Relaxed structures: Si

In pure Si, one Si atom in 32 (site 1 of 2) was replaced by Ga or As. All runs used one cell of 32 atoms, in which the atoms and the lattice relaxed.

Ga substituting for Si (site 1 of 2) in Si (R-3), 1 in 32, relaxed in r2SCAN (VASP):
32
Lattice="-4.6859 2.7096 7.5786 -0.0114 -5.4397 7.579 4.7064 2.7347 7.5826" pbc="T T T"
Si -0.009 -0.016 1.646
Si 0.019 0.015 4.062
Si -1.45 -1.88 7.113
Si 2.342 -0.273 7.103
Si -0.891 2.194 7.117
Si -0.012 -0.001 7.347
Si -0.965 -3.291 8.991
Si 3.36 0.789 8.961
Si -2.336 2.425 9.002
Si -0.004 -0.034 9.75
Si 0.902 -2.208 9.922
Si -2.343 0.259 9.941
Ga 1.409 1.9 10.024
Si -2.35 -3.025 10.908
Si 3.765 -0.529 10.89
Si -1.369 3.534 10.879
Si 1.429 -3.54 11.826
Si -3.764 0.538 11.83
Si 2.398 3.015 11.91
Si -1.398 -1.895 12.779
Si 2.342 -0.245 12.782
Si -0.904 2.196 12.79
Si -0.001 0.019 12.977
Si 2.334 -2.404 13.715
Si -3.283 -0.831 13.729
Si 0.944 3.294 13.759
Si 0 -0.002 15.379
Si 0.962 -2.149 15.634
Si -2.343 0.274 15.621
Si 1.354 1.926 15.657
Si 0.011 0.003 18.695
Si -0.006 0.017 21.104

Ga substituting for Si (site 1 of 2) in Si (R-3), 1 in 32, relaxed in PBEsol (GPAW):
32
Lattice="-4.6657 2.6984 7.5082 -0.0131 -5.4177 7.5078 4.6876 2.7261 7.5121" pbc="T T T"
Si -0.008 -0.014 1.62
Si 0.03 0.017 4.049
Si -1.467 -1.851 7.01
Si 2.32 -0.279 6.986
Si -0.865 2.194 7.009
Si -0.017 0.002 7.262
Si 3.383 0.775 8.811
Si -0.976 -3.289 8.851
Si -2.331 2.416 8.868
Si -0.007 -0.046 9.677
Si 0.876 -2.215 9.868
Si -2.33 0.264 9.891
Ga 1.428 1.869 9.986
Si 3.75 -0.525 10.744
Si -1.359 3.528 10.728
Si -2.348 -3.026 10.764
Si 1.43 -3.529 11.761
Si -3.756 0.536 11.764
Si 2.408 3.01 11.866
Si -1.389 -1.884 12.612
Si 2.325 -0.228 12.616
Si -0.893 2.19 12.625
Si -0.005 0.021 12.828
Si 2.328 -2.374 13.627
Si -3.265 -0.835 13.642
Si 0.929 3.291 13.682
Si -0.005 -0.006 15.243
Si 0.969 -2.13 15.543
Si -2.331 0.273 15.52
Si 1.317 1.923 15.568
Si 0.01 0.006 18.5
Si -0.009 0.026 20.923

As substituting for Si (site 1 of 2) in Si (R-3), 1 in 32, relaxed in r2SCAN (VASP):
32
Lattice="-4.7066 2.7195 7.5705 -0.009 -5.4523 7.5694 4.7228 2.7392 7.5735" pbc="T T T"
Si 0.001 0.012 1.639
Si 0.026 -0.006 4.042
Si -1.433 -1.898 7.11
Si 2.351 -0.281 7.112
Si -0.937 2.172 7.111
Si -0.002 -0.005 7.301
Si -0.951 -3.27 9
Si 3.326 0.826 8.998
Si -2.353 2.439 9.01
Si -0.032 -0.073 9.692
Si 0.941 -2.21 9.922
Si -2.361 0.285 9.933
As 1.393 1.921 9.932
Si -2.365 -2.995 10.89
Si 3.783 -0.536 10.907
Si -1.414 3.555 10.9
Si 1.417 -3.549 11.823
Si -3.778 0.531 11.828
Si 2.422 3.074 11.875
Si -1.406 -1.903 12.786
Si 2.352 -0.267 12.792
Si -0.92 2.192 12.792
Si 0.002 0.006 12.996
Si 2.38 -2.433 13.689
Si -3.285 -0.838 13.713
Si 0.943 3.282 13.721
Si -0.002 0.021 15.406
Si 0.93 -2.151 15.536
Si -2.35 0.278 15.599
Si 1.417 1.916 15.615
Si 0.001 0 18.667
Si 0.017 0.007 21.076

As substituting for Si (site 1 of 2) in Si (R-3), 1 in 32, relaxed in PBEsol (GPAW):
32
Lattice="-4.6868 2.7096 7.47 -0.0205 -5.4316 7.4616 4.712 2.7478 7.4721" pbc="T T T"
Si -0.003 0.015 1.589
Si 0.026 -0.001 4.005
Si -1.441 -1.878 6.959
Si 2.334 -0.281 6.965
Si -0.928 2.161 6.961
Si -0.005 -0.003 7.173
Si -0.948 -3.256 8.822
Si 3.338 0.837 8.816
Si -2.353 2.432 8.837
Si -0.027 -0.056 9.577
Si 0.915 -2.19 9.838
As 1.412 1.911 9.843
Si -2.34 0.302 9.851
Si -2.38 -2.974 10.683
Si 3.782 -0.521 10.713
Si -1.411 3.564 10.704
Si 1.403 -3.538 11.719
Si -3.775 0.536 11.723
Si 2.429 3.111 11.756
Si -1.41 -1.878 12.556
Si 2.331 -0.267 12.572
Si -0.904 2.19 12.569
Si -0.004 0.015 12.799
Si 2.379 -2.408 13.559
Si -3.276 -0.841 13.584
Si 0.937 3.284 13.58
Si 0.002 0.034 15.221
Si 0.903 -2.136 15.372
Si -2.333 0.29 15.443
Si 1.412 1.923 15.461
Si -0.009 0.014 18.392
Si 0.021 0.021 20.815
